Computed properties of Na2VF6 (P-3m1)

Na2VF6 was derived from Li2VF6 (P-3m1) by replacing Li by Na.

Method
Structure relaxed by PBE+D3(BJ) in the program VASP.

Computing times, on virtual CPUs of a shared server
Method | k-points | One run
PBE+D3(BJ) (VASP) | 7×7×7 | 3 min on 2 CPUs
One run is the wall time to compute the 9-atom cell from scratch, at fixed geometry with those k-points, plus any analysis of its bands, orbitals and charges, which differs between methods.

An atom moved by 1.7 Å as the cell relaxed, so its bonds may not be those that it was built with. A machine-learned potential finds that this structure, once disturbed, distorts and gains at least 55 meV per atom. The density of states is a broadened average over interpolated bands, and can be 20% or more from the value at the Fermi level itself. PBE+D3(BJ) often misses the gap of magnetic compounds like this one. The spins were started parallel, and another order may lie lower. A review of the runs doubts the density of states, as the average over energy may be far from the value at the Fermi level itself, and can even change the other way.

Structure
The crystal is trigonal (P-3m1). Its primitive cell in fractional coordinates:
a, b, c = 5.37, 5.37, 4.416 Å; α, β, γ = 90°, 90°, 120°
Na 0.3333 0.6667 0.3369
Na 0.6667 0.3333 0.6631
F 0.1649 0.8351 0.7622
F 0.8351 0.6702 0.2378
F 0.3298 0.1649 0.2378
F 0.6702 0.8351 0.7622
F 0.1649 0.3298 0.7622
F 0.8351 0.1649 0.2378
V 0 0 0

Properties
Property | PBE+D3(BJ)
Formation energy (eV/atom) | −2.824
Spin moment per atom (μB) | 0.11
Volume per atom (Å³) | 12.26
Density of states at E_F (states/eV per atom) | 0.65

It has no band gap in PBE+D3(BJ), and the states at the Fermi level are mainly V d.